Relaxed structures: NiHgZn2

In NiHgZn2, every Hg atom was replaced by Mg, Ga or Cd. Each began in the structure of NiHgZn2, and the atoms and the lattice relaxed within its symmetry.

NiMgZn2 (P4/mmm), held on the lattice of NiHgZn2, relaxed in PBE (VASP):
{"group": "P4/mmm", "cell": {"a": 2.913, "c": 7.478}, "sites": [["Mg", "1a", 0, 0, 0], ["Ni", "1b", 0, 0, 0.5], ["Zn", "2h", 0.5, 0.5, 0.2998]]}
